Computed properties of BaAl2B2O7 (Cmcm)

BaAl2B2O7 was built from BaGa2B2O7 (Cmcm) by replacing Ga by Al.

Structure relaxed by HSE06 in the program VASP. Also run on that structure: r2SCAN-L (VASP). Relaxed separately: r2SCAN (VASP) and the machine-learned potential SevenNet-l3i5.

Computing times, on virtual CPUs of a shared Intel Xeon server
Method | k-points | One run
HSE06 (VASP) | 2×2×2 | 6.4 min on 16 CPUs
r2SCAN (VASP) | 3×3×4 | 4.9 min on 2 CPUs
r2SCAN-L (VASP) | 3×3×4 | 3.4 min on 2 CPUs
r2SCAN+rVV10 (VASP) | 3×3×4 | 8.7 min on 2 CPUs
HSEsol (VASP) | 2×2×2 | 3.1 min on 16 CPUs
SevenNet-l3i5 | n/a | 1.7 s on 1 CPU
One run is the wall time to compute the 24-atom cell from scratch, at fixed geometry with those k-points, plus any analysis of its bands, orbitals and charges, which differs between methods. Semilocal runs correct the energies, forces and stresses of HSE06 (VASP) for a coarse k-mesh, and a single run's time leaves them out.

r2SCAN-L is an orbital-free form of r2SCAN, which takes the density's Laplacian in place of the kinetic energy density. r2SCAN-L typically makes a semiconductor's gap 0.8 eV too narrow. The HSE06 k-mesh is coarse, which can put its gap about 0.1 eV off.

The crystal is orthorhombic, Cmcm (No. 63), with a = 11.746 Å, b = 8.624 Å, c = 5.674 Å. Its sites are B 8g (0.3870, 0.105, 1/4); O 4c (0, 0.656, 1/4), 8e (0.1404, 0, 0), 8g (0.1423, 0.452, 1/4), 8g (0.3073, 0.217, 1/4); Al 8g (0.2932, 0.419, 1/4); Ba 4c (0, 0.197, 1/4). Ba has 6 O at 2.76 Å; Al has 4 O at 1.75 to 1.79 Å; B has 3 O at 1.35 to 1.40 Å.

Band gap (eV): HSE06 gives 7.01, r2SCAN gives 5.94, r2SCAN-L gives 5.57
Formation energy (eV/atom): HSE06 gives −2.990, r2SCAN gives −3.115, SevenNet-l3i5 gives −2.840
Volume per atom (Å³): HSE06 gives 11.97, r2SCAN gives 11.92, SevenNet-l3i5 gives 12.36
Bulk modulus (GPa): SevenNet-l3i5 gives 82
Harmonic-mean electron mass (m_e): r2SCAN gives 0.457, r2SCAN-L gives 0.473
Harmonic-mean hole mass (m_e): r2SCAN gives 2.30, r2SCAN-L gives 2.57

In HSE06 the gap is indirect; the valence edge is mainly O p.

A sample of this composition has been made, with a cell that fits R32 (Ye et al., 1998).

At 0 K, SevenNet-l3i5 finds no imaginary vibration in a supercell of 48 atoms.